Relaxed structures: Sc2In10CN11

A second C atom was put on N sites at different distances from the first, in C-doped ScIn5N6. All runs used one cell of 24 atoms, in which the atoms and the lattice relaxed.

Sc2In10CN11 (P1), spin-polarized, relaxed in r2SCAN:
24
Lattice="-0.0123 3.5357 5.7062 0.0142 3.5369 -5.7069 -9.2467 -1.7706 0.0217" pbc="T T T"
N -7.155 1.771 -4.929
In -4.124 3.53 -2.861
Sc -7.148 1.747 -2.847
In -1 1.767 -2.81
N -8.15 0 -2.166
N -5.177 1.757 -2.186
N -2.084 3.532 -2.175
C -8.226 3.541 -2.13
In -8.206 -0.001 0.033
In -2.057 -0.018 0.001
In -5.142 1.766 -0.009
In -2.054 3.55 -0.005
In -5.146 5.303 -0.012
In -8.221 3.534 0.067
N -1.031 1.767 0.645
N -4.112 -0.003 0.676
N -4.109 3.536 0.67
N -1.031 5.302 0.735
N -7.166 1.763 0.776
In -1.061 1.762 2.83
In -4.115 3.54 2.842
Sc -7.153 1.794 2.857
N -5.18 1.777 3.517
N -2.084 3.534 3.536

Sc2In10CN11 (P1), spin-polarized, relaxed in PBEsol:
24
Lattice="-0.0138 3.5216 5.6925 0.0152 3.5229 -5.6933 -9.2109 -1.763 0.0237" pbc="T T T"
N -7.125 1.764 -4.91
In -4.112 3.517 -2.856
Sc -7.127 1.742 -2.835
In -0.992 1.761 -2.803
N -8.116 0.001 -2.155
N -5.161 1.75 -2.18
N -2.078 3.519 -2.169
C -8.189 3.528 -2.125
In -8.175 -0.001 0.035
In -2.047 -0.018 0.001
In -5.123 1.76 -0.011
In -2.045 3.537 -0.005
In -5.128 5.282 -0.013
In -8.187 3.52 0.056
N -1.026 1.76 0.647
N -4.095 -0.003 0.675
N -4.093 3.523 0.67
N -1.023 5.281 0.734
N -7.137 1.757 0.78
In -1.045 1.755 2.827
In -4.103 3.525 2.834
Sc -7.134 1.786 2.854
N -5.168 1.77 3.51
N -2.078 3.52 3.529

ScIn5CN5 (P1), close pair, relaxed in r2SCAN:
24
Lattice="-0.0512 3.6759 5.6748 0.0893 3.4851 -5.5572 -9.317 -1.8405 0.0851" pbc="T T T"
N -7.139 1.765 -4.685
In -1.01 1.697 -2.7
In -4.102 3.519 -2.701
Sc -7.116 1.599 -2.599
N -8.196 -0.193 -2.122
N -5.078 1.687 -2.138
N -2.046 3.488 -2.04
C -8.114 3.424 -1.862
In -2.123 0.008 0.049
In -5.143 1.813 0.026
In -8.306 -0.024 0.074
In -2.037 3.588 0.125
In -5.18 5.378 0.153
In -8.346 3.755 0.318
C -7.281 1.856 0.523
N -4.174 0.003 0.69
N -1.038 1.763 0.728
N -4.109 3.587 0.724
N -1.084 5.397 0.826
In -1.011 1.747 2.927
Sc -7.248 1.803 2.893
In -4.122 3.579 2.889
N -5.267 1.835 3.513
N -2.077 3.556 3.559

ScIn5CN5 (P1), close pair, relaxed in PBEsol:
24
Lattice="-0.0595 3.6661 5.6559 0.1006 3.4653 -5.5319 -9.2804 -1.8371 0.0999" pbc="T T T"
N -7.096 1.775 -4.625
In -1.002 1.679 -2.679
In -4.08 3.499 -2.682
Sc -7.075 1.575 -2.555
N -8.15 -0.222 -2.112
N -5.047 1.67 -2.121
N -2.027 3.469 -2.022
C -8.051 3.39 -1.797
In -5.13 1.813 0.035
In -8.276 -0.018 0.077
In -2.121 0.013 0.056
In -2.026 3.574 0.135
In -5.17 5.36 0.157
In -8.316 3.766 0.359
C -7.265 1.867 0.488
N -4.166 0.005 0.691
N -1.03 1.756 0.736
N -4.095 3.578 0.726
N -1.084 5.379 0.837
In -0.984 1.733 2.93
Sc -7.233 1.769 2.863
In -4.109 3.559 2.884
N -5.267 1.825 3.496
N -2.068 3.53 3.555

ScIn5CN5 (P1), far pair, spin-polarized, relaxed in r2SCAN:
24
Lattice="-0.0208 3.5308 5.7166 0.0188 3.5306 -5.7165 -9.3171 -1.7627 0.0318" pbc="T T T"
N -7.22 1.786 -4.93
Sc -7.201 1.745 -2.849
In -0.999 1.76 -2.828
In -4.147 3.527 -2.837
N -8.213 -0.001 -2.176
N -5.223 1.753 -2.176
N -2.08 3.531 -2.206
C -8.291 3.535 -2.124
In -8.284 -0.003 0.024
In -2.079 -0.015 0.027
In -5.215 1.764 0.009
In -2.058 3.548 -0.016
In -5.218 5.3 0.005
In -8.28 3.535 0.075
N -1.021 1.762 0.642
N -4.148 0 0.696
C -4.117 3.533 0.664
N -1.013 5.301 0.726
N -7.246 1.745 0.782
In -1.065 1.778 2.83
Sc -7.218 1.789 2.862
In -4.144 3.538 2.877
N -5.234 1.779 3.536
N -2.103 3.535 3.567

ScIn5CN5 (P1), far pair, spin-polarized, relaxed in PBEsol:
24
Lattice="-0.0211 3.5055 5.7262 0.0181 3.5063 -5.7268 -9.2625 -1.749 0.032" pbc="T T T"
N -7.173 1.771 -4.934
Sc -7.164 1.733 -2.852
In -0.991 1.746 -2.834
In -4.133 3.504 -2.846
N -8.166 0 -2.169
N -5.202 1.739 -2.174
N -2.071 3.51 -2.211
C -8.238 3.507 -2.131
In -8.232 0 0.019
In -2.064 -0.014 0.024
In -5.183 1.76 -0.005
In -2.052 3.525 -0.028
In -5.185 5.255 -0.011
In -8.229 3.509 0.051
N -4.122 -0.001 0.701
N -1.016 1.755 0.654
C -4.088 3.508 0.686
N -1.006 5.261 0.732
N -7.197 1.738 0.792
In -1.047 1.772 2.839
Sc -7.184 1.774 2.87
In -4.121 3.51 2.862
N -5.217 1.767 3.547
N -2.091 3.512 3.588
